Relaxed structures: ZrCu3

One point defect at a time was put into ZrCu3: Cu vacancy (site 2 of 3); Cu-on-Zr antisite (20-fold site). The perfect cell has 36 atoms. Its lattice was held, and the atoms relaxed.

A neutral Cu vacancy (site 2 of 3) in ZrCu3 (C2/m), 36-atom cell, relaxed in r2SCAN:
35
Lattice="-7.3851 -4.2638 0 0 -8.5276 0 2.4617 1.4213 8.119" pbc="T T T"
Cu -7.228 -7.195 0.009
Cu -2.46 -6.926 0.009
Zr -0.181 -0.105 0.005
Cu -2.463 -8.534 1.92
Cu -3.686 -2.128 1.907
Cu -1.237 -2.13 1.92
Cu -6.141 -10.66 2.034
Cu -6.164 -6.398 2.039
Cu -3.689 -6.404 2.034
Cu -1.238 -6.403 2.039
Cu -4.917 -4.252 2.034
Cu -0.005 -4.256 2.034
Zr -4.907 -8.538 3.331
Zr -2.463 -4.244 3.331
Zr -0.016 -0.009 3.327
Cu -2.45 -1.415 4.015
Cu -4.936 -5.676 4.067
Cu 0.002 -5.701 4.067
Zr -2.45 -7.091 4.806
Zr -4.955 -2.861 4.811
Zr 0.019 -2.84 4.806
Cu -3.696 -9.232 6.066
Cu -4.92 -7.116 6.094
Cu -3.687 -4.962 6.093
Cu -1.238 -4.967 6.094
Cu 1.244 -4.976 6.093
Cu -2.458 -2.849 6.066
Cu -0.006 -7.119 6.202
Cu -1.223 -0.706 6.174
Cu 1.217 -0.709 6.202
Cu -4.92 -8.532 8.116
Zr -2.28 -7.216 8.118
Cu -2.463 -4.259 8.116
Zr -0.004 -2.63 8.118
Cu -2.622 -1.514 8.111

A neutral Cu vacancy (site 2 of 3) in ZrCu3 (C2/m), 36-atom cell, relaxed in PBEsol:
35
Lattice="-7.3375 -4.2363 0 0.0002 -8.473 0 2.4459 1.4121 8.071" pbc="T T T"
Cu -7.177 -7.151 0.011
Cu -2.444 -6.877 0.011
Zr -0.173 -0.1 0.007
Cu -2.446 -8.481 1.902
Cu -3.66 -2.113 1.889
Cu -1.23 -2.115 1.902
Cu -6.101 -10.591 2.029
Cu -6.126 -6.355 2.035
Cu -3.666 -6.364 2.03
Cu -1.228 -6.364 2.035
Cu -4.885 -4.225 2.029
Cu -0.007 -4.23 2.03
Zr -4.872 -8.486 3.321
Zr -2.447 -4.213 3.321
Zr -0.021 -0.012 3.327
Cu 0.002 -5.667 4.047
Cu -4.906 -5.638 4.047
Cu -2.435 -1.406 3.985
Zr -2.436 -7.043 4.765
Zr -4.924 -2.843 4.769
Zr 0.02 -2.825 4.765
Cu -3.671 -9.172 6.023
Cu -2.441 -2.83 6.023
Cu -4.889 -7.07 6.053
Cu -3.665 -4.928 6.052
Cu -1.23 -4.935 6.053
Cu 1.237 -4.946 6.052
Cu -1.216 -0.702 6.136
Cu -0.006 -7.075 6.17
Cu 1.208 -0.705 6.17
Cu -4.887 -8.477 8.068
Zr -2.268 -7.168 8.068
Cu -2.447 -4.23 8.068
Zr -0.004 -2.617 8.068
Cu -2.607 -1.505 8.064

A neutral Cu-on-Zr antisite (20-fold site) in ZrCu3 (C2/m), 36-atom cell, relaxed in r2SCAN:
36
Lattice="-7.3851 -4.2638 0 0 -8.5276 0 2.4617 1.4213 8.119" pbc="T T T"
Cu -5.136 -11.483 0.034
Cu -2.266 -9.827 0.028
Zr -4.927 -8.531 0.039
Cu -2.27 -7.219 0.032
Cu -0.014 -5.919 0.025
Cu -5.141 -5.566 0.025
Zr -2.475 -4.252 0.039
Cu -0.01 -2.607 0.032
Cu -3.691 -10.649 1.927
Cu -3.714 -6.39 1.914
Cu -0.014 -4.272 1.914
Cu -6.127 -10.625 2.091
Cu -2.512 -8.504 2.095
Cu -6.164 -6.44 2.091
Cu -1.282 -6.368 2.091
Cu -4.888 -4.244 2.091
Cu -1.243 -2.173 2.095
Zr -0.008 -8.523 3.349
Zr -4.941 -8.505 3.359
Zr -2.459 -4.277 3.359
Cu -2.466 -9.942 4.088
Cu -4.922 -5.706 4.08
Cu -0.025 -5.66 4.08
Zr -4.943 -11.372 4.72
Zr -2.456 -7.12 4.85
Zr -0.017 -2.817 4.85
Cu -3.718 -9.223 6.083
Cu -0.018 -7.118 6.078
Cu -3.678 -4.984 6.078
Cu 1.222 -4.943 6.078
Cu -2.469 -2.858 6.083
Cu 1.204 -0.706 6.078
Cu -4.931 -7.097 6.247
Cu -1.235 -4.972 6.247
Cu -1.248 -9.239 6.253
Cu -4.937 -11.369 7.522

A neutral Cu-on-Zr antisite (20-fold site) in ZrCu3 (C2/m), 36-atom cell, relaxed in PBEsol:
36
Lattice="-7.3375 -4.2363 0 0.0002 -8.473 0 2.4459 1.4121 8.071" pbc="T T T"
Cu -5.087 -11.401 0.035
Cu -2.267 -9.773 0.024
Zr -4.899 -8.473 0.035
Cu -2.266 -7.169 0.031
Cu -0.012 -5.87 0.023
Cu -5.098 -5.535 0.023
Zr -2.457 -4.229 0.035
Cu -0.011 -2.601 0.031
Cu -3.669 -10.582 1.925
Cu -3.689 -6.349 1.909
Cu -0.013 -4.243 1.909
Cu -6.092 -10.56 2.082
Cu -2.492 -8.451 2.084
Cu -6.124 -6.396 2.082
Cu -1.271 -6.328 2.082
Cu -4.862 -4.218 2.082
Cu -1.235 -2.156 2.084
Zr -4.907 -8.455 3.346
Zr -0.01 -8.47 3.335
Zr -2.446 -4.245 3.346
Cu -2.45 -9.879 4.063
Cu -4.886 -5.675 4.056
Cu -0.028 -5.617 4.056
Zr -4.912 -11.3 4.689
Zr -2.441 -7.07 4.81
Zr -0.013 -2.802 4.81
Cu -3.692 -9.165 6.044
Cu -0.017 -7.071 6.037
Cu -3.655 -4.95 6.039
Cu 1.215 -4.914 6.039
Cu -2.454 -2.838 6.044
Cu 1.198 -0.702 6.037
Cu -1.238 -9.179 6.202
Cu -4.898 -7.052 6.203
Cu -1.226 -4.939 6.203
Cu -4.904 -11.295 7.512
